Computed properties of YSc2InAs4 (I4/mmm)

This crystal was built from YSc2GaN4 (I4/mmm; itself made from YSc3N4 by substitution) by replacing Ga by In, then replacing N by As.

Method
Structure relaxed by PBEsol in a DFT program. Relaxed separately: the machine-learned potential PET-MAD-S 1.6 and r2SCAN.

Computing times, on virtual CPUs of a shared Intel Xeon (Granite Rapids) server
Method | k-points | One run
PBEsol | 10×10×10 | 3.6 min on 1 CPU
r2SCAN | 10×10×10 | 1.7 min on 2 CPUs
HSE06 | 6×6×6 | 60 s on 16 CPUs
PET-MAD-S 1.6 | n/a | under 1 s on 1 CPU
One run is the wall time to compute the 8-atom cell from scratch, at fixed geometry with those k-points, plus any analysis of its bands, orbitals and charges, which differs between methods.

The density of states is a broadened average over interpolated bands, and can be 20% or more from the value at the Fermi level itself.

Structure
The crystal is tetragonal (I4/mmm). Its primitive cell in fractional coordinates:
a, b, c = 6.855, 6.855, 6.855 Å; α, β, γ = 131.92°, 131.92°, 70.35°
As 0 0.5 0.5
As 0.2513 0.2513 0
As 0.5 0 0.5
As 0.7487 0.7487 0
Sc 0.25 0.75 0.5
Sc 0.75 0.25 0.5
In 0.5 0.5 0
Y 0 0 0

Properties
Property | Method and value
Formation energy (eV/atom) | PBEsol gives −0.996, PET-MAD-S 1.6 gives −1.194
Volume per atom (Å³) | PBEsol gives 21.85, PET-MAD-S 1.6 gives 22.49, r2SCAN gives 22.48
Bulk modulus (GPa) | PBEsol gives 82, PET-MAD-S 1.6 gives 76, r2SCAN gives 83
Density of states at E_F (states/eV per atom) | PBEsol gives 0.19, r2SCAN gives 0.10
Shear modulus (GPa) | PBEsol gives 42, PET-MAD-S 1.6 gives 40, r2SCAN gives 48
Debye temperature from elasticity (K) | PBEsol gives 322, PET-MAD-S 1.6 gives 317, r2SCAN gives 346

It has no band gap in PBEsol, and the states at the Fermi level are mainly As p and Sc d.

Stability
At 0 K, PBEsol finds it unstable, with imaginary vibration at the zone centre (down to 30i cm⁻¹), though r2SCAN finds no imaginary vibration at the zone centre.